Relaxed structures: Ba2SnTe3

Films of Ba2SnTe3 with (11-20) faces were cut to different thicknesses. Each has the bulk's composition, and bare surfaces. Indices refer to the conventional cell of the ordered crystal (P-3m1). On the cubic axes of the simpler crystal in which Sn and Ba aren't told apart, (11-20) is of the type {110}. The in-plane lattice was held at the bulk's, and all atoms relaxed.

The (11-20) surface of Ba2SnTe3 (P-3m1), 4.8 Å film, relaxed in HSE06:
12
Lattice="11.8575 0 0 0 8.3612 0 0 0 15.3791" pbc="T T F"
Te 1.707 1.269 6.531
Te 10.151 7.092 6.531
Te 5.929 4.181 6.622
Ba 8.062 1.513 6.659
Ba 3.796 6.848 6.659
Sn 0 4.181 6.891
Sn 0 0 8.488
Ba 3.796 2.668 8.72
Ba 8.062 5.694 8.72
Te 5.929 0 8.757
Te 10.151 2.911 8.848
Te 1.707 5.45 8.848

The (11-20) surface of Ba2SnTe3 (P-3m1), 4.8 Å film, relaxed in PBEsol:
12
Lattice="11.7185 0 0 0 8.2413 0 0 0 15.3791" pbc="T T F"
Te 1.698 1.284 6.53
Te 10.021 6.958 6.53
Ba 7.976 1.487 6.64
Ba 3.742 6.755 6.64
Te 5.859 4.121 6.67
Sn 0 4.121 6.887
Sn 0 0 8.492
Te 5.859 0 8.709
Ba 3.742 2.634 8.739
Ba 7.976 5.607 8.739
Te 10.021 2.837 8.85
Te 1.698 5.404 8.85

The (11-20) surface of Ba2SnTe3 (P-3m1), 4.8 Å film, relaxed in r2SCAN:
12
Lattice="11.8798 0 0 0 8.389 0 0 0 15.3791" pbc="T T F"
Te 1.712 1.278 6.526
Te 10.167 7.111 6.526
Ba 8.082 1.522 6.643
Te 5.94 4.194 6.632
Ba 3.798 6.867 6.643
Sn 0 4.194 6.894
Sn 0 0 8.485
Te 5.94 0 8.747
Ba 3.798 2.673 8.736
Ba 8.082 5.716 8.736
Te 10.167 2.916 8.853
Te 1.712 5.473 8.853

The (11-20) surface of Ba2SnTe3 (P-3m1), 7.1 Å film, relaxed in HSE06:
18
Lattice="11.8575 0 0 0 8.3612 0 0 0 17.7582" pbc="T T F"
Te 5.929 4.181 6.37
Ba 8.043 1.414 6.497
Ba 3.814 6.947 6.497
Te 1.754 1.428 6.582
Te 10.104 6.933 6.582
Sn 0 4.181 6.821
Sn 0 0 8.879
Te 5.929 0 8.879
Ba 3.902 2.804 8.879
Te 10.124 2.775 8.879
Te 1.734 5.586 8.879
Ba 7.955 5.557 8.879
Sn 0 4.181 10.937
Te 1.754 1.428 11.176
Te 10.104 6.933 11.176
Ba 8.043 1.414 11.261
Ba 3.814 6.947 11.261
Te 5.929 4.181 11.389

The (11-20) surface of Ba2SnTe3 (P-3m1), 7.1 Å film, relaxed in PBEsol:
18
Lattice="11.7185 0 0 0 8.2413 0 0 0 17.7582" pbc="T T F"
Te 5.859 4.121 6.405
Ba 7.944 1.398 6.519
Ba 3.775 6.844 6.519
Te 1.722 1.411 6.614
Te 9.996 6.83 6.614
Sn 0 4.121 6.832
Sn 0 0 8.879
Te 5.859 0 8.879
Te 9.985 2.701 8.879
Ba 3.852 2.777 8.879
Te 1.734 5.54 8.879
Ba 7.867 5.465 8.879
Sn 0 4.121 10.927
Te 1.722 1.411 11.145
Te 9.996 6.83 11.145
Ba 7.944 1.398 11.24
Ba 3.775 6.844 11.24
Te 5.859 4.121 11.354

The (11-20) surface of Ba2SnTe3 (P-3m1), 7.1 Å film, relaxed in r2SCAN:
18
Lattice="11.8798 0 0 0 8.389 0 0 0 17.7582" pbc="T T F"
Te 5.94 4.194 6.366
Ba 8.068 1.426 6.486
Ba 3.812 6.963 6.486
Te 1.756 1.43 6.575
Te 10.124 6.959 6.575
Sn 0 4.194 6.803
Sn 0 0 8.879
Te 5.94 0 8.879
Ba 3.91 2.813 8.879
Te 10.15 2.79 8.879
Te 1.73 5.599 8.879
Ba 7.97 5.576 8.879
Sn 0 4.194 10.955
Te 1.756 1.43 11.183
Te 10.124 6.959 11.183
Ba 8.068 1.426 11.272
Ba 3.812 6.963 11.272
Te 5.94 4.194 11.392

The (11-20) surface of Ba2SnTe3 (P-3m1), 9.5 Å film, relaxed in HSE06:
24
Lattice="11.8575 0 0 0 8.3612 0 0 0 20.1373" pbc="T T F"
Ba 8.03 1.457 6.443
Te 5.929 4.181 6.379
Ba 3.828 6.904 6.443
Te 1.765 1.347 6.478
Te 10.093 7.014 6.478
Sn 0 4.181 6.871
Sn 0 0 8.412
Te 5.929 0 8.714
Ba 3.873 2.794 8.744
Te 10.075 2.78 8.738
Te 1.782 5.581 8.738
Ba 7.985 5.567 8.744
Te 1.782 1.401 11.399
Ba 7.985 1.387 11.393
Te 5.929 4.181 11.423
Ba 3.873 6.974 11.393
Te 10.075 6.96 11.399
Sn 0 4.181 11.725
Sn 0 0 13.267
Ba 3.828 2.724 13.695
Te 10.093 2.833 13.659
Te 1.765 5.528 13.659
Ba 8.03 5.638 13.695
Te 5.929 0 13.758

The (11-20) surface of Ba2SnTe3 (P-3m1), 9.5 Å film, relaxed in PBEsol:
24
Lattice="11.7185 0 0 0 8.2413 0 0 0 20.1373" pbc="T T F"
Te 5.859 4.121 6.43
Ba 7.965 1.43 6.502
Ba 3.753 6.811 6.502
Te 1.742 1.35 6.572
Te 9.976 6.891 6.572
Sn 0 4.121 6.95
Sn 0 0 8.543
Te 5.859 0 8.717
Te 9.952 2.722 8.842
Ba 3.849 2.77 8.779
Te 1.767 5.519 8.842
Ba 7.87 5.472 8.779
Te 1.767 1.399 11.295
Te 9.952 6.842 11.295
Ba 7.87 1.351 11.358
Te 5.859 4.121 11.42
Ba 3.849 6.89 11.358
Sn 0 4.121 11.594
Sn 0 0 13.187
Ba 3.753 2.691 13.635
Te 9.976 2.77 13.566
Te 1.742 5.471 13.566
Ba 7.965 5.55 13.635
Te 5.859 0 13.708

The (11-20) surface of Ba2SnTe3 (P-3m1), 9.5 Å film, relaxed in r2SCAN:
24
Lattice="11.8798 0 0 0 8.389 0 0 0 20.1373" pbc="T T F"
Ba 8.048 1.464 6.424
Te 5.94 4.194 6.378
Ba 3.831 6.925 6.424
Te 1.775 1.356 6.466
Te 10.105 7.033 6.466
Sn 0 4.194 6.869
Sn 0 0 8.394
Te 5.94 0 8.709
Te 10.093 2.785 8.739
Te 1.787 5.604 8.739
Ba 3.878 2.804 8.752
Ba 8.002 5.585 8.752
Te 1.787 1.409 11.398
Ba 8.002 1.391 11.385
Te 5.94 4.194 11.428
Ba 3.878 6.998 11.385
Te 10.093 6.98 11.398
Sn 0 4.194 11.744
Sn 0 0 13.269
Ba 3.831 2.731 13.714
Te 10.105 2.839 13.671
Te 1.775 5.55 13.671
Ba 8.048 5.658 13.714
Te 5.94 0 13.76

The (11-20) surface of Ba2SnTe3 (P-3m1), 11.9 Å film, relaxed in HSE06:
30
Lattice="11.8575 0 0 0 8.3612 0 0 0 22.5164" pbc="T T F"
Te 5.929 4.181 6.277
Ba 8.065 1.476 6.44
Ba 3.793 6.886 6.44
Te 1.724 1.339 6.512
Te 10.134 7.022 6.512
Sn 0 4.181 6.88
Sn 0 0 8.579
Te 5.929 0 8.681
Ba 3.888 2.799 8.741
Ba 7.97 5.563 8.741
Te 10.12 2.792 8.837
Te 1.738 5.569 8.837
Ba 7.993 1.296 11.258
Te 1.888 1.543 11.258
Sn 0 4.181 11.258
Te 5.929 4.181 11.258
Te 9.969 6.818 11.258
Ba 3.865 7.065 11.258
Te 10.12 2.792 13.679
Te 1.738 5.569 13.679
Te 5.929 0 13.836
Ba 3.888 2.799 13.775
Ba 7.97 5.563 13.775
Sn 0 0 13.938
Sn 0 4.181 15.636
Te 1.724 1.339 16.004
Te 10.134 7.022 16.004
Ba 8.065 1.476 16.076
Ba 3.793 6.886 16.076
Te 5.929 4.181 16.24

The (11-20) surface of Ba2SnTe3 (P-3m1), 11.9 Å film, relaxed in PBEsol:
30
Lattice="11.7185 0 0 0 8.2413 0 0 0 22.5164" pbc="T T F"
Te 5.859 4.121 6.371
Ba 7.999 1.449 6.505
Ba 3.72 6.793 6.505
Te 1.69 1.337 6.607
Te 10.028 6.904 6.607
Sn 0 4.121 6.959
Sn 0 0 8.737
Te 5.859 0 8.701
Ba 3.836 2.765 8.781
Ba 7.882 5.476 8.781
Te 9.983 2.725 8.927
Te 1.735 5.516 8.927
Ba 7.847 1.291 11.258
Te 1.836 1.47 11.258
Sn 0 4.121 11.258
Te 5.859 4.121 11.258
Te 9.883 6.772 11.258
Ba 3.871 6.951 11.258
Te 9.983 2.725 13.589
Te 1.735 5.516 13.589
Ba 3.836 2.765 13.735
Ba 7.882 5.476 13.735
Sn 0 0 13.779
Te 5.859 0 13.816
Sn 0 4.121 15.557
Te 1.69 1.337 15.909
Te 10.028 6.904 15.909
Ba 7.999 1.449 16.011
Ba 3.72 6.793 16.011
Te 5.859 4.121 16.145

The (11-20) surface of Ba2SnTe3 (P-3m1), 11.9 Å film, relaxed in r2SCAN:
30
Lattice="11.8798 0 0 0 8.389 0 0 0 22.5164" pbc="T T F"
Te 5.94 4.194 6.263
Ba 8.088 1.483 6.418
Ba 3.792 6.906 6.418
Te 1.73 1.345 6.496
Te 10.15 7.044 6.496
Sn 0 4.194 6.872
Sn 0 0 8.562
Te 5.94 0 8.67
Ba 3.896 2.809 8.734
Ba 7.984 5.58 8.734
Te 10.139 2.8 8.836
Te 1.741 5.589 8.836
Ba 8.007 1.301 11.258
Te 1.895 1.547 11.258
Sn 0 4.194 11.258
Te 5.94 4.194 11.258
Te 9.984 6.842 11.258
Ba 3.873 7.088 11.258
Te 10.139 2.8 13.681
Te 1.741 5.589 13.681
Te 5.94 0 13.847
Ba 3.896 2.809 13.782
Ba 7.984 5.58 13.782
Sn 0 0 13.954
Sn 0 4.194 15.645
Te 1.73 1.345 16.021
Te 10.15 7.044 16.021
Ba 8.088 1.483 16.098
Ba 3.792 6.906 16.098
Te 5.94 4.194 16.253
